Y2NiN2 (I4/mmm)

The starting structure is a calculated one from the Alexandria database (agm002346447).

Structure relaxed by r2SCAN in our DFT code. Also run on that structure: the hybrid HSE06 (our DFT code). Relaxed separately: PBEsol (our DFT code) and the machine-learned potential MACE-MPA-0.

Computing times, on virtual CPUs of a shared AMD EPYC server
Method | k-points | One run
r2SCAN (our DFT code) | 10×10×10 | 59 s on 1 CPU
r2SCAN (VASP) | 10×10×10 | not given
PBEsol (our DFT code) | 10×10×10 | 24 s on 1 CPU
r2SCAN+rVV10 (our DFT code) | 10×10×10 | 22 s on 1 CPU
HSE06 (our DFT code) | 10×10×10 | 35 s on 6 CPUs
MACE-MPA-0 | n/a | under 1 s on 1 CPU
PBEsol+DMFT (w2dynamics) | 10×10×10 | not given
One run is the wall time to compute the 5-atom cell from scratch, at fixed geometry with those k-points, plus any analysis of its bands, orbitals and charges, which differs between methods. DMFT's k-points and times are for primitive cells, which can have fewer atoms, and one run covers its bands and all the iterations of its loop.

The properties listed below are for a state with no moment on Ni. HSE06 tends to make a metal's bands too wide and its moments too large, so a GGA is often nearer to measurement. The density of states is a broadened average over interpolated bands, and can be 20% or more from the value at the Fermi level itself.

Property | r2SCAN | HSE06 | PBEsol | MACE-MPA-0
Formation energy (eV/atom) | −1.491 | n/a | −1.429 | −1.306
Volume per atom (Å³) | 14.27 | n/a | 13.93 | 14.38
Bulk modulus (GPa) | n/a | n/a | 155 | 147
Density of states at E_F (states/eV per atom) | 0.18 | 0.03 | 0.25 | n/a
Shear modulus (GPa) | n/a | n/a | 91 | 81
Debye temperature from elasticity (K) | n/a | n/a | 523 | 496
Highest phonon at Γ (cm⁻¹) | n/a | n/a | 630 | 511

It has no band gap in r2SCAN, and the states at the Fermi level are mainly Ni d and N p. It has none in HSE06 either. Dynamical mean-field theory (PBEsol+DMFT in w2dynamics; U = 8.9 eV and J = 0.93 eV on Ni d; a static U of 6 eV on N p) describes the paramagnet at 600 K. Such results depend on U and J, and some true Mott insulators stay metals. The paramagnet is a Fermi liquid. It has a mass enhancement of 1.1 and no large unscreened d moment.

At 0 K, PBEsol finds no imaginary vibration at the zone centre.

data_Y2NiN2
_symmetry_space_group_name_H-M 'I4/mmm'
_symmetry_Int_Tables_number 139
_cell_length_a 3.448
_cell_length_b 3.448
_cell_length_c 12.001
_cell_angle_alpha 90
_cell_angle_beta 90
_cell_angle_gamma 90
loop_
_atom_site_label
_atom_site_fract_x
_atom_site_fract_y
_atom_site_fract_z
N1 0 0 0.1569
Ni1 0 0 0
Y1 0 0 0.3491